RbCd2BO3BrCl (R3)

This crystal was derived from RbZn2BO3Br2 (R32) by replacing Zn by Cd, then replacing 50% of the Br by Cl in an ordered pattern.

Method
Our DFT code relaxed the cell in r2SCAN, with our DFT code's soft PAW datasets, plane waves to 500 eV, Gaussian smearing of 0.02 eV. A copy was also relaxed with the hybrid HSE06 (VASP) and PBEsol (our DFT code).

Computing times, on virtual CPUs of a shared AMD EPYC server
Method | k-points | One run
r2SCAN (our DFT code) | 6×6×6 | 85 s on 1 CPU
PBEsol (our DFT code) | 6×6×6 | 63 s on 1 CPU
r2SCAN+D3(BJ) (our DFT code) | 6×6×6 | 54 s on 1 CPU
HISS (our DFT code) | 3×3×3 | 88 s on 1 CPU
HSE06 (VASP) | 3×3×3 | not given
One run is the wall time to compute the 9-atom cell from scratch, at fixed geometry with those k-points, plus any analysis of its bands, orbitals and charges, which differs between methods. Semilocal runs correct the energies, forces and stresses of HISS (our DFT code) and HSE06 (VASP) for a coarse k-mesh, and a single run's time leaves them out.

The formation energy's elemental references include the Br2 molecule. The HSE06 k-mesh is coarse, which can put its gap about 0.05 eV off.

Properties
Property | r2SCAN | HSE06 | PBEsol
Band gap (eV) | 3.02 | 4.08 | 2.58
Formation energy (eV/atom) | −1.840 | −1.760 | −1.668
Volume per atom (Å³) | 26.41 | 26.87 | 25.85
Mean static permittivity | n/a | n/a | 5.9
Bulk modulus (GPa) | n/a | n/a | 23
Harmonic-mean electron mass (m_e) | 0.504 | 0.494 | 0.482

In r2SCAN the gap is indirect; the valence edge is mainly O p.

Stability
At 0 K, r2SCAN finds a vibration that is very soft or unstable, though PBEsol finds no imaginary vibration at the zone centre.

Structure
{"space_group": "R3 (No. 146, hexagonal axes)", "abc_angstrom": [5.258, 5.258, 29.78], "angles": [90, 90, 120], "sites": [["B", "3a", 0, 0, 0.4981], ["O", "9b", 0.0745, 0.4025, 0.1646], ["Cd", "3a", 0, 0, 0.8021], ["Cd", "3a", 0, 0, 0.1968], ["Cl", "3a", 0, 0, 0.7192], ["Br", "3a", 0, 0, 0.2832], ["Rb", "3a", 0, 0, 0.0068]]}

Rb has 3 Br at 3.48 and 3 Cl at 3.33 Å; B has 3 O at 1.38 Å.